Relaxed structures: Cu3N

In Cu3N, one N atom in 8 was replaced by Si or S. All runs used one cell of 32 atoms, in which the atoms and the lattice relaxed.

Si substituting for N in Cu3N (Pm-3m), 1 in 8, relaxed in r2SCAN:
32
Lattice="7.5815 0.2627 -0.2728 0.2634 7.5875 0.2688 -0.2727 0.2679 7.5829" pbc="T T T"
Cu 5.928 5.814 0.009
Cu 2.055 5.815 0.25
Si 1.32 2.584 1.307
Cu 2.004 0.33 1.647
N 5.479 2.051 1.742
Cu 5.67 3.946 1.784
Cu 7.334 1.455 1.873
N 5.802 5.845 1.9
Cu 7.69 6.154 1.881
Cu 5.518 7.755 1.885
Cu 3.585 2.269 2.009
Cu 3.896 5.879 2.031
N 2.006 6.026 2.144
Cu 2.137 4.165 2.691
Cu 1.64 1.924 3.581
Cu 5.642 2.163 3.631
Cu 5.797 5.968 3.796
Cu 1.892 6.218 4.028
Cu 3.769 2.287 5.267
N 1.887 2.164 5.475
N 5.677 2.282 5.538
Cu 1.77 0.274 5.624
Cu 1.89 4.061 5.642
Cu -0.007 2.129 5.687
Cu 5.7 4.174 5.652
N 5.698 6.076 5.692
Cu 3.803 5.968 5.806
Cu 5.816 7.972 5.794
N 1.908 5.953 5.937
Cu 0.017 5.844 5.959
Cu 2.462 2.022 7.337
Cu 5.378 2.308 7.428

Si substituting for N in Cu3N (Pm-3m), 1 in 8, relaxed in PBEsol:
32
Lattice="7.4887 0.2778 -0.3072 0.2778 7.4979 0.2847 -0.3072 0.2847 7.4875" pbc="T T T"
Cu 1.966 5.731 0.249
Si 1.327 2.493 1.307
Cu 2.106 0.263 1.62
N 5.505 2.034 1.685
Cu 5.612 3.913 1.681
Cu 5.276 7.701 1.707
Cu 7.292 1.222 1.826
N 5.67 5.796 1.798
Cu 7.547 5.989 1.807
Cu 3.798 5.67 2.006
Cu 3.595 2.264 2.125
N 1.93 5.86 2.123
Cu 2.055 4.055 2.851
Cu 5.716 2.171 3.545
Cu 1.602 1.774 3.604
Cu 5.701 6.022 3.666
Cu 1.722 6.315 3.961
Cu 3.714 2.409 5.061
Cu 5.389 0.471 5.425
N 5.614 2.34 5.424
N 1.881 2.199 5.5
Cu 5.588 4.212 5.521
N 5.556 6.098 5.537
Cu 7.439 6.1 5.543
Cu 3.686 5.934 5.618
Cu 1.731 0.329 5.673
Cu 0.006 2.204 5.691
Cu 1.847 4.071 5.66
N 1.819 5.949 5.86
Cu 2.642 2.006 7.309
Cu 5.42 2.342 7.301
Cu 5.508 6.079 7.419

S substituting for N in Cu3N (Pm-3m), 1 in 8, relaxed in r2SCAN:
32
Lattice="7.5609 0.0686 0.0686 0.0687 7.6007 -0.044 0.0687 -0.044 7.6007" pbc="T T T"
Cu 5.768 1.937 0.051
S 2.749 1.688 1.694
N 1.86 5.57 1.831
Cu 5.768 0.045 1.943
Cu 0.289 1.855 1.861
N 5.989 1.911 1.917
Cu 2.036 3.711 1.884
Cu 3.78 5.605 1.908
Cu 7.544 5.623 1.908
N 5.666 5.736 1.882
Cu 1.8 7.433 1.917
Cu 5.699 3.779 1.954
Cu 2.036 1.878 3.717
Cu 1.92 5.561 3.749
Cu 5.699 1.948 3.784
Cu 3.851 3.795 3.8
Cu 5.63 5.681 3.791
N 1.86 1.825 5.576
Cu 3.78 1.902 5.611
Cu 7.544 1.902 5.629
Cu 1.92 3.743 5.566
Cu 1.924 7.538 5.571
N 5.666 1.876 5.741
Cu 5.63 3.785 5.687
Cu 3.792 5.647 5.653
N 1.888 5.655 5.661
N 5.693 5.703 5.709
Cu 7.569 5.697 5.703
Cu 5.687 7.593 5.688
Cu 1.8 1.911 7.439
Cu 1.924 5.565 7.543
Cu 5.687 5.682 7.599

S substituting for N in Cu3N (Pm-3m), 1 in 8, relaxed in PBEsol:
32
Lattice="7.5214 0.0612 0.0612 0.0612 7.541 -0.0125 0.0612 -0.0125 7.541" pbc="T T T"
Cu 5.738 1.918 0.053
S 2.817 1.714 1.72
N 1.844 5.563 1.829
Cu 5.738 0.048 1.924
Cu 0.27 1.892 1.898
N 5.942 1.901 1.907
Cu 2.015 3.702 1.864
Cu 5.654 3.757 1.944
Cu 3.751 5.586 1.903
Cu 7.5 5.582 1.91
N 5.63 5.697 1.876
Cu 1.775 7.429 1.855
Cu 2.015 1.858 3.708
Cu 1.902 5.549 3.729
Cu 5.654 1.938 3.763
Cu 3.806 3.769 3.775
Cu 5.591 5.641 3.772
N 1.844 1.823 5.569
Cu 3.751 1.897 5.592
Cu 7.5 1.904 5.588
Cu 1.902 3.723 5.555
Cu 5.591 3.766 5.647
N 1.867 5.62 5.626
Cu 3.761 5.61 5.616
Cu 1.904 7.49 5.568
N 5.63 1.87 5.703
N 5.654 5.668 5.674
Cu 7.519 5.65 5.656
Cu 5.643 7.543 5.659
Cu 1.775 1.849 7.434
Cu 1.904 5.562 7.496
Cu 5.643 5.653 7.549
